Crystal record: HgZn3S3Se (R3m)

HgZn3S3Se was derived from CdZn3S3Se (R3m; itself made from CdZn3S4 by substitution) by replacing Cd by Hg.

How was it computed?
Structure relaxed by r2SCAN in our DFT code. Also run on that structure: the hybrid HSE06 (VASP).

Computing times, on virtual CPUs of a shared AMD EPYC server
Method | k-points | One run
r2SCAN (our DFT code) | 5×5×5 | 42 s on 1 CPU
mBJ (VASP) | 5×5×5 | not given
HSE06 (VASP) | 3×3×3 | not given
DD-RSH-CAM (our DFT code) | 3×3×3 | 80 s on 1 CPU
One run is the wall time to compute the 8-atom cell from scratch, at fixed geometry with those k-points, plus any analysis of its bands, orbitals and charges, which differs between methods. One run of DD-RSH-CAM (our DFT code) leaves out the run for its permittivity.

Spin-orbit coupling is left out of the properties listed below, though the crystal holds Hg. The formation energy's elemental references include the S8 molecule. For the thermal conductivity, force constants were fitted to randomly displaced supercells, with k-meshes of their own, for the phonons' Boltzmann equation with three-phonon, four-phonon and isotope scattering. The crystal is perfect, ordered and at its 0 K volume, and conduction and scattering by electrons are left out. With r2SCAN or PBEsol, half of about 90 measured crystals came within a fifth and nine in ten within a factor of 2, not counting the softest and most anharmonic, for which no value is given. Heat that tunnels between modes is added, by Wigner's formula. A random alloy can conduct several times less than an ordered one, and tens of times less if its masses differ widely. A learned potential lacks long-range dipole forces, and is typically 10 to 25% from DFT.

Where are the atoms?
The crystal is trigonal (R3m). Its primitive cell in fractional coordinates:
a, b, c = 5.588, 5.588, 5.588 Å; α, β, γ = 90.18°, 90.18°, 90.18°
S 0.7362 0.7362 0.2644
S 0.2644 0.7362 0.7362
S 0.7362 0.2644 0.7362
Zn 0.9921 0.5061 0.5061
Zn 0.5061 0.9921 0.5061
Zn 0.5061 0.5061 0.9921
Se 0.2644 0.2644 0.2644
Hg 0.9947 0.9947 0.9947

What does the calculation predict?
Band gap (eV): r2SCAN gives 1.46, HSE06 gives 2.09
Formation energy (eV/atom): r2SCAN gives −0.755
Volume per atom (Å³): r2SCAN gives 21.81
Mean lattice thermal conductivity at 300 K (W/(m K)): r2SCAN gives 3.6

In r2SCAN the gap is direct; the valence edge is mainly S p and Se p; the conduction edge is mainly Zn s, Hg s and S s. With a new fit of force constants to other supercells, with denser k-meshes, and a denser mesh of phonons, r2SCAN gives a mean lattice thermal conductivity at 300 K of 4.0 W/(m K). Local-orbital LDA in the program GPAW disagrees on the band gap, giving 0.84 eV. LDA in the program GPAW disagrees on the band gap, giving 0.84 eV.

What is known of its stability?
At 0 K, r2SCAN finds no imaginary vibration at the zone centre.